Relaxed structures: Te

Films of Te were cut with (0001) or (10-11) faces. Each has the bulk's composition, and bare surfaces. The in-plane lattice was held at the bulk's, and all atoms relaxed.

The (10-11) surface of Te (P3121), 9.5 Å film, relaxed in PBEsol (VASP) (doubtful):
9
Lattice="7.3573 -0.0044 0 -1.2616 4.1242 0 0 0 19.5787" pbc="T T F"
Te 6.74 0.77 6.734
Te 4.099 1.922 6.807
Te 1.003 3.198 6.899
Te 1.52 3.395 9.709
Te 4.316 2.201 9.789
Te -0.13 0.635 9.869
Te 0.409 0.761 12.679
Te 4.652 2.091 12.772
Te 1.846 3.783 12.845
